W3TiSe6Te2 (Pmm2)

This crystal was modelled from W3MoSe6Te2 (Pmm2; itself made from WSe2 by substitution) by replacing Mo by Ti.

The geometry is from PBE+D3(BJ) (VASP, 450 eV cutoff) under symmetry constraints.

Computing times, on virtual CPUs of a shared server
Method | k-points | One run
PBE+D3(BJ) (VASP) | 10×3×6 | 3.9 min on 4 CPUs
One run is the wall time to compute the 12-atom cell from scratch, at fixed geometry with those k-points, plus any analysis of its bands, orbitals and charges, which differs between methods.

The density of states is a broadened average over interpolated bands, and can be 20% or more from the value at the Fermi level itself.

The crystal is orthorhombic (Pmm2). Its primitive cell in POSCAR format:
W3TiSe6Te2
1.0
3.3611 0 0
0 12.9996 0
0 0 5.8417
Se Ti Te W
6 1 2 3
Direct
0 0.873 0.1676
0 0.127 0.1676
0.5 0.8724 0.6691
0 0.3687 0.8273
0.5 0.1276 0.6691
0 0.6313 0.8273
0.5 0.5 0.6879
0.5 0.3597 0.3319
0.5 0.6403 0.3319
0.5 0 0.3361
0 0.5 0.1499
0 0 0.8344

Method | Formation energy (eV/atom) | Volume per atom (Å³) | Density of states within 0.4 eV of E_F (states/eV per atom)
PBE+D3(BJ) | −0.511 | 21.27 | 0.34

It has no band gap in PBE+D3(BJ), and the states at the Fermi level are mainly Ti d and W d.